Computed properties of CrIr2 (C2/m)

The starting structure is a calculated one from the Alexandria database (agm003200083).

Method
Structure relaxed by r2SCAN in a DFT program. Relaxed separately: the hybrid HSE06, PBEsol and the machine-learned potential MACE-MPA-0.

Computing times, on virtual CPUs of a shared AMD EPYC server
Method | k-points | One run
r2SCAN | 14×14×6 | 2.4 min on 1 CPU
PBEsol | 14×14×6 | 1.7 min on 1 CPU
r2SCAN+rVV10 | 14×14×6 | 1.8 min on 4 CPUs
HISS | 11×11×5 | 72 s on 6 CPUs
HSE06 | 11×11×5 | 61 s on 8 CPUs
MACE-MPA-0 | n/a | under 1 s on 1 CPU
PBEsol+DMFT (w2dynamics) | 14×14×6 | not given
One run is the wall time to compute the 6-atom cell from scratch, at fixed geometry with those k-points, plus any analysis of its bands, orbitals and charges, which differs between methods. DMFT's k-points and times are for primitive cells, which can have fewer atoms, and one run covers its bands and all the iterations of its loop.

The properties listed below are for a state with no moment on Cr. HSE06 tends to make a metal's bands too wide and its moments too large, so a GGA is often nearer to measurement. The density of states is a broadened average over interpolated bands, and can be 20% or more from the value at the Fermi level itself.

Structure
The crystal is monoclinic (C2/m). Its primitive cell in extended XYZ format, in Å:
6
Lattice="0 -2.6855 0 -4.8489 1.3428 0.0024 1.5123 0 -6.1174" pbc="T T T"
Cr -3.517 -1.343 -4.23
Cr 0.18 0 -1.885
Ir -0.839 -1.343 -3.862
Ir -2.498 0 -2.253
Ir -1.273 -1.343 -0.175
Ir -2.063 0 -5.94

Stability
At 0 K, PBEsol finds no imaginary vibration at the zone centre.

Properties
Property | Method and value
Formation energy (eV/atom) | r2SCAN gives −0.091, HSE06 gives 0.224, PBEsol gives −0.190, MACE-MPA-0 gives −0.188
Volume per atom (Å³) | r2SCAN gives 13.28, HSE06 gives 13.05, PBEsol gives 13.13, MACE-MPA-0 gives 13.51
Bulk modulus (GPa) | r2SCAN gives 349, PBEsol gives 356, MACE-MPA-0 gives 296
Density of states at E_F (states/eV per atom) | r2SCAN gives 0.89, HSE06 gives 0.66, PBEsol gives 0.91
Shear modulus (GPa) | r2SCAN gives 192, PBEsol gives 201, MACE-MPA-0 gives 171
Debye temperature from elasticity (K) | r2SCAN gives 454, PBEsol gives 464, MACE-MPA-0 gives 429
Highest phonon at Γ (cm⁻¹) | PBEsol gives 306, MACE-MPA-0 gives 243

It has no band gap in r2SCAN, and the states at the Fermi level are mainly Cr d and Ir d. It has none in HISS or HSE06 either. Dynamical mean-field theory (PBEsol+DMFT in w2dynamics; U = 4.5 eV and J = 0.7 eV on Cr d) describes the paramagnet at 600 K. Such results depend on U and J. The paramagnet is a Fermi liquid. It has a mass enhancement of 1.2 and no large unscreened d moment.